In8Ga4Sb5P7 (C2)

This crystal was built from In2GaN3 (P-4m2; itself made from InN by substitution) by replacing N by P, then replacing 41.7% of the P by Sb in an ordered pattern.

Method
r2SCAN: meta-GGA DFT (our DFT code), gave the structure
HSE06: hybrid DFT (our DFT code), at the r2SCAN geometry

Computing times, on virtual CPUs of a shared AMD EPYC server
Method | k-points | One run
r2SCAN (our DFT code) | 4×4×4 | 3.1 min on 2 CPUs
r2SCAN (VASP) | 4×4×4 | not given
HLE17 (VASP) | 4×4×4 | not given
r2SCAN+rVV10 (our DFT code) | 4×4×4 | 66 s on 4 CPUs
HSE06 (our DFT code) | 3×3×3 | 2.5 min on 6 CPUs
HISS+SOC (our DFT code) | 3×3×3 | 9 min on 16 CPUs
One run is the wall time to compute the 24-atom cell from scratch, at fixed geometry with those k-points, plus any analysis of its bands, orbitals and charges, which differs between methods. Semilocal runs correct the energies, forces and stresses of HSE06 (our DFT code) and HISS+SOC (our DFT code) for a coarse k-mesh, and a single run's time leaves them out.

Spin-orbit coupling is left out of the properties listed below, though the crystal holds Sb. The formation energy's elemental references include orthorhombic P. The HSE06 k-mesh is coarse, which can put its gap about 0.1 eV off.

Structure
Monoclinic, C2 (No. 5), with a = 8.478 Å, b = 36.273 Å, c = 6.016 Å, β = 134.8°
P 2a (0, 0.3661, 0), 2b (0, 0.9562, 1/2), 2a (0, 0.0461, 0), 2b (0, 0.6301, 1/2), 2b (0, 0.1282, 1/2), 2b (0, 0.2945, 1/2), 2b (0, 0.7964, 1/2)
Sb 2a (0, 0.8693, 0), 2b (0, 0.4561, 1/2), 2a (0, 0.5427, 0), 2a (0, 0.7059, 0), 2a (0, 0.2063, 0)
Ga 4c (0.234, 0.3300, 0.476), 4c (0.249, 0.1639, 0.502)
In 4c (0.255, 0.2554, 0.006), 4c (0.244, 0.4122, 0.031), 4c (0.212, 0.0006, 0.455), 4c (0.245, 0.0890, 0.009)

Stability
At 0 K, the machine-learned potential PET-OMAD-S finds no imaginary vibration at the zone centre. Its r2SCAN energy of mixing from In2GaP3 and In2GaSb3 in the P-4m2 structure is +51 meV/atom.

Properties
Method | Band gap (eV) | Formation energy (eV/atom) | Volume per atom (Å³) | Harmonic-mean electron mass (m_e)
r2SCAN | 0.31 | −0.277 | 27.35 | 0.042
HSE06 | 0.61 | n/a | n/a | 0.058

In r2SCAN the gap is direct in this ordered cell; the valence edge is mainly Sb p and P p; the conduction edge is mainly P s, In s and Ga s. Local-orbital LDA in the program CP2K disagrees on the band gap, giving 0.00 eV. PBEsol in our DFT code disagrees on the band gap, giving 0.00 eV.